Relaxed structures: Zr4Cr2C3N3

In Zr4Cr2C3N3, the spins of the Cr atoms were started parallel, alternating in sign from one plane of Cr to the next, or absent. The atoms, the lattice and the sizes of the moments relaxed in each state.

Zr4Cr2C3N3 (P4mm), spins ferromagnetic, unstable to distortion according to a learned potential, relaxed in PBE (VASP):
{"group": "P4mm", "cell": {"a": 3.223, "c": 13.434}, "sites": [["C", "1a", 0, 0, 0.3332], ["C", "1b", 0.5, 0.5, 0.5132], ["C", "1b", 0.5, 0.5, 0.8201], ["Cr", "1a", 0, 0, 0.8209], ["Cr", "1b", 0.5, 0.5, 0.6739], ["N", "1a", 0, 0, 0.6798], ["N", "1a", 0, 0, 0.9905], ["N", "1b", 0.5, 0.5, 0.1608], ["Zr", "1a", 0, 0, 0.1655], ["Zr", "1a", 0, 0, 0.5186], ["Zr", "1b", 0.5, 0.5, 0.3423], ["Zr", "1b", 0.5, 0.5, 0.9812]]}

Zr4Cr2C3N3 (P4mm), spins alternating (100) planes, relaxed in PBE (VASP):
{"group": "P4mm", "cell": {"a": 3.219, "c": 13.475}, "sites": [["C", "1a", 0, 0, 0.6665], ["C", "1b", 0.5, 0.5, 0.1784], ["C", "1b", 0.5, 0.5, 0.4874], ["Cr", "1a", 0, 0, 0.1802], ["Cr", "1b", 0.5, 0.5, 0.3252], ["N", "1a", 0, 0, 0.0086], ["N", "1a", 0, 0, 0.3211], ["N", "1b", 0.5, 0.5, 0.8385], ["Zr", "1a", 0, 0, 0.4812], ["Zr", "1a", 0, 0, 0.8348], ["Zr", "1b", 0.5, 0.5, 0.0199], ["Zr", "1b", 0.5, 0.5, 0.6581]]}

Zr4Cr2C3N3 (P4mm), spins alternating (100) planes, relaxed in SCAN (VASP):
{"group": "P4mm", "cell": {"a": 3.213, "c": 13.495}, "sites": [["C", "1a", 0, 0, 0.6676], ["C", "1b", 0.5, 0.5, 0.1767], ["C", "1b", 0.5, 0.5, 0.4885], ["Cr", "1a", 0, 0, 0.1764], ["Cr", "1b", 0.5, 0.5, 0.3247], ["N", "1a", 0, 0, 0.0086], ["N", "1a", 0, 0, 0.3219], ["N", "1b", 0.5, 0.5, 0.839], ["Zr", "1a", 0, 0, 0.4824], ["Zr", "1a", 0, 0, 0.8348], ["Zr", "1b", 0.5, 0.5, 0.0201], ["Zr", "1b", 0.5, 0.5, 0.6593]]}

Zr4Cr2C3N3 (P4mm), no spin, relaxed in PBE (VASP):
{"group": "P4mm", "cell": {"a": 3.202, "c": 13.384}, "sites": [["C", "1a", 0, 0, 0.335], ["C", "1b", 0.5, 0.5, 0.5156], ["C", "1b", 0.5, 0.5, 0.8184], ["Cr", "1a", 0, 0, 0.8174], ["Cr", "1b", 0.5, 0.5, 0.6762], ["N", "1a", 0, 0, 0.6805], ["N", "1a", 0, 0, 0.9893], ["N", "1b", 0.5, 0.5, 0.1606], ["Zr", "1a", 0, 0, 0.1647], ["Zr", "1a", 0, 0, 0.5194], ["Zr", "1b", 0.5, 0.5, 0.342], ["Zr", "1b", 0.5, 0.5, 0.9807]]}

Zr4Cr2C3N3 (P4mm), no spin, relaxed in SCAN (VASP):
{"group": "P4mm", "cell": {"a": 3.195, "c": 13.345}, "sites": [["C", "1a", 0, 0, 0.334], ["C", "1b", 0.5, 0.5, 0.5157], ["C", "1b", 0.5, 0.5, 0.8185], ["Cr", "1a", 0, 0, 0.8177], ["Cr", "1b", 0.5, 0.5, 0.677], ["N", "1a", 0, 0, 0.6804], ["N", "1a", 0, 0, 0.9892], ["N", "1b", 0.5, 0.5, 0.1604], ["Zr", "1a", 0, 0, 0.1645], ["Zr", "1a", 0, 0, 0.5206], ["Zr", "1b", 0.5, 0.5, 0.3426], ["Zr", "1b", 0.5, 0.5, 0.9794]]}
